K2SbAsHfS6 (P3)

K2SbAsHfS6 was modelled from K2As2HfS6 (P-3; itself made from K2As2SnS6 by substitution) by replacing 50% of the As by Sb in an ordered pattern.

PBEsol: plane-wave DFT (our DFT code), gave the structure
HSE06@PBE: hybrid DFT (GPAW), at the PBEsol geometry
MACE-MPA-0: machine-learned potential, relaxed for itself

Computing times, on virtual CPUs of a shared Intel Xeon (Granite Rapids) server
Method | k-points | One run
PBEsol (our DFT code) | 5×5×4 | 2.2 min on 1 CPU
LAK (VASP) | 5×5×4 | not given
HSE06@PBE (GPAW) | 3×3×2 | not given
MACE-MPA-0 | n/a | under 1 s on 1 CPU
One run is the wall time to compute the 11-atom cell from scratch, at fixed geometry with those k-points, plus any analysis of its bands, orbitals and charges, which differs between methods.

The HSE06@PBE k-mesh misses a band edge, which was reached by a step of 0.14 eV along the PBEsol bands. The formation energy's elemental references include the S8 molecule.

The crystal is trigonal (P3). Its primitive cell in JSON:
{"lattice_angstrom": [[6.6894, 0.0, 0.0], [-3.3447, 5.7932, 0.0], [0.0, 0.0, 7.2798]], "species": ["S", "S", "S", "S", "S", "S", "K", "K", "Sb", "As", "Hf"], "fractional": [[0.284, 0.9535, 0.2054], [0.93, 0.6619, 0.8], [0.7319, 0.07, 0.8], [0.3381, 0.2681, 0.8], [0.6695, 0.716, 0.2054], [0.0465, 0.3305, 0.2054], [0.3333, 0.6667, 0.5425], [0.6667, 0.3333, 0.4502], [0.3333, 0.6667, 0.0189], [0.6667, 0.3333, 0.9607], [0.0, 0.0, 0.0114]]}

Method | Band gap (eV) | Formation energy (eV/atom) | Volume per atom (Å³) | Mean static permittivity
PBEsol | 1.92 | −0.970 | 25.65 | 19.2
HSE06@PBE | 2.81 | n/a | n/a | n/a
MACE-MPA-0 | n/a | −0.952 | 27.16 | n/a

In PBEsol the gap is nearly direct; the valence edge is mainly S p.

At 0 K, PBEsol finds no imaginary vibration at the zone centre. Its PBEsol energy of mixing from K2As2HfS6 and K2Sb2HfS6 in the P-3 structure is +3 meV/atom.